Cs2MgZnSTe2 (Cm)

Cs2MgZnSTe2 was built from K2Cd2STe2 (C2/m) by replacing 50% of the Cd by Zn in an ordered pattern, then replacing Cd by Mg, then replacing K by Cs.

r2SCAN: meta-GGA DFT (our DFT code), gave the structure
HSE06: hybrid DFT (our DFT code), at the r2SCAN geometry
PBEsol: plane-wave DFT (our DFT code), relaxed for itself
DSH+SOC: dielectric-dependent hybrid DFT (our DFT code), at the r2SCAN geometry

Computing times, on virtual CPUs of a shared AMD EPYC server
Method | k-points | One run
r2SCAN (our DFT code) | 6×6×6 | 2.4 min on 1 CPU
PBEsol (our DFT code) | 6×6×6 | 98 s on 1 CPU
rSCAN (VASP) | 6×6×6 | not given
TASK (VASP) | 6×6×6 | not given
HSE06 (our DFT code) | 4×4×4 | 73 s on 2 CPUs
DSH+SOC (our DFT code) | 4×4×4 | 5.7 min on 8 CPUs
One run is the wall time to compute the 7-atom cell from scratch, at fixed geometry with those k-points, plus any analysis of its bands, orbitals and charges, which differs between methods. One run of DSH+SOC (our DFT code) leaves out the run for its permittivity.

The formation energy's elemental references include the S8 molecule. DSH is the doubly screened hybrid on PBE, with full exact exchange at short range, a share 1/ε∞ at long range, and a range that follows from the valence electrons' density. By the cell's electronic permittivity in r2SCAN, 1/ε∞ is 21.9%.

The crystal is monoclinic (Cm). Its primitive cell in fractional coordinates:
a, b, c = 4.528, 7.449, 8.418 Å; α, β, γ = 68.91°, 105.6°, 107.7°
S 0.9957 0.9937 0.9977
Cs 0.5567 0.79 0.3233
Cs 0.439 0.2047 0.6734
Zn 0.8193 0.6979 0.9408
Mg 0.1801 0.2998 0.0603
Te 0.8062 0.3741 0.2384
Te 0.203 0.6398 0.7661

Mg has 1 S at 2.38 and 3 Te at 2.82 to 2.83 Å; Zn has 1 S at 2.28 and 3 Te at 2.77 to 2.78 Å.

At 0 K, r2SCAN finds no imaginary vibration at the zone centre.

Band gap (eV): r2SCAN gives 2.57, HSE06 gives 2.99, PBEsol gives 2.10, DSH+SOC gives 3.64
Formation energy (eV/atom): r2SCAN gives −1.192, PBEsol gives −0.990
Volume per atom (Å³): r2SCAN gives 35.47, PBEsol gives 34.04
Mean static permittivity: r2SCAN gives 8.8, PBEsol gives 9.5
Bulk modulus (GPa): PBEsol gives 20
Harmonic-mean hole mass (m_e): r2SCAN gives 0.69, PBEsol gives 0.58

In r2SCAN the valence edge is mainly Te p and S p.